Relaxed structures: MgPt

Biaxial strain was applied to MgPt in the (001) plane. Positive strain is tensile. The atoms and the rest of the lattice relaxed, so that the only stress is the imposed one.

MgPt (P213), unstable to distortion according to a learned potential, relaxed in PBE (VASP):
{"group": "P2_13", "cell": {"a": 5.089}, "sites": [["Mg", "4a", 0.1556, 0.3444, 0.6556], ["Pt", "4a", 0.1476, 0.1476, 0.1476]]}

MgPt (P213), -0.5% biaxial strain in the (001) plane, relaxed in PBE (VASP):
{"group": "P2_12_12_1", "cell": {"a": 5.063, "b": 5.063, "c": 5.118}, "sites": [["Mg", "4a", 0.1547, 0.3425, 0.6545], ["Pt", "4a", 0.1467, 0.1497, 0.1465]]}

MgPt (P213), -1% biaxial strain in the (001) plane, relaxed in PBE (VASP):
{"group": "P2_12_12_1", "cell": {"a": 5.038, "b": 5.038, "c": 5.148}, "sites": [["Mg", "4a", 0.1536, 0.3405, 0.6534], ["Pt", "4a", 0.1457, 0.1519, 0.1454]]}

MgPt (P213), -1.5% biaxial strain in the (001) plane, relaxed in PBE (VASP):
{"group": "P2_12_12_1", "cell": {"a": 5.013, "b": 5.013, "c": 5.179}, "sites": [["Mg", "4a", 0.1523, 0.3384, 0.6525], ["Pt", "4a", 0.1446, 0.1541, 0.1445]]}

MgPt (P213), -1.5% biaxial strain in the (001) plane, other dimensions held, relaxed in PBE (VASP):
{"group": "P2_12_12_1", "cell": {"a": 5.013, "b": 5.013, "c": 5.089}, "sites": [["Mg", "4a", 0.154, 0.342, 0.6537], ["Pt", "4a", 0.1466, 0.1507, 0.1462]]}
